VMnCr (Cmmm)

This crystal was modelled from VCr2 (I4/mmm) by making a 1 + 1 superlattice of Cr and Mn (110) planes.

Structure relaxed by r2SCAN in the program VASP. Also run on that structure: RPA@r2SCAN (VASP). Relaxed separately: PBEsol (VASP) and the machine-learned potential PET-OMat-S.

Computing times, on virtual CPUs of a shared Intel Xeon server
Method | k-points | One run
r2SCAN (VASP) | 10×9×10 | not given
r2SCAN (GPAW) | 10×9×10 | 5.3 min on 8 CPUs
PBEsol (VASP) | 10×9×10 | not given
TM (VASP) | 10×9×10 | not given
RPA@r2SCAN (VASP) | n/a | not given
PET-OMat-S | n/a | under 1 s on 1 CPU
One run is the wall time to compute the 6-atom cell from scratch, at fixed geometry with those k-points, plus any analysis of its bands, orbitals and charges, which differs between methods. The RPA's time for a cell covers about twenty starts of its program, on the primitive cell and several k-meshes, which count as one run.

The properties listed below are for a state with no moment on Cr or Mn. The formation energy's elemental references include antiferromagnetic fcc Mn. The RPA's numerical error is about 5 meV per atom in a crystal with a clear gap and 15 in one without, or at times three times that, so it doesn't resolve smaller differences. Its formation energies count from magnetic elements whose own energies can be 0.1 to 0.2 eV per atom off. The density of states is a broadened average over interpolated bands, and can be 20% or more from the value at the Fermi level itself.

data_VMnCr
_symmetry_space_group_name_H-M 'Cmmm'
_symmetry_Int_Tables_number 65
_cell_length_a 4.022
_cell_length_b 8.564
_cell_length_c 4.023
_cell_angle_alpha 90
_cell_angle_beta 90
_cell_angle_gamma 90
loop_
_atom_site_label
_atom_site_fract_x
_atom_site_fract_y
_atom_site_fract_z
V1 0 0 0
V2 0 0.5 0.5
Mn1 0 0.3321 0
Cr1 0 0.1712 0.5

Method | Formation energy (eV/atom) | Volume per atom (Å³) | Bulk modulus (GPa) | Density of states within 0.4 eV of E_F (states/eV per atom)
r2SCAN | 0.092 | 11.55 | n/a | 0.77
PBEsol | −0.137 | 11.36 | n/a | 0.89
RPA@r2SCAN | −0.120 | n/a | n/a | n/a
PET-OMat-S | −0.130 | 11.78 | 202 | n/a

It has no band gap in r2SCAN, and the states at the Fermi level are mainly Mn d, Cr d and V d.

At 0 K, PET-OMat-S finds no imaginary vibration in a supercell of 48 atoms. In r2SCAN it is unstable against its elements.